Relaxed structures: Hf3ZrO8

In Hf3ZrO8, every O atom was replaced by S or Se. Each began in the structure of Hf3ZrO8, and the atoms and the lattice relaxed within its symmetry.

Hf3ZrS8 (P-4m2), unstable to distortion according to a learned potential, relaxed in PBEsol (Quantum ESPRESSO):
{"group": "P-4m2", "cell": {"a": 4.346, "c": 12.619}, "sites": [["Hf", "1b", 0.5, 0.5, 0], ["Hf", "2e", 0, 0, 0.25], ["S", "2g", 0, 0.5, 0.1015], ["S", "2g", 0, 0.5, 0.3513], ["S", "2g", 0, 0.5, 0.6025], ["S", "2g", 0, 0.5, 0.8517], ["Zr", "1c", 0.5, 0.5, 0.5]]}
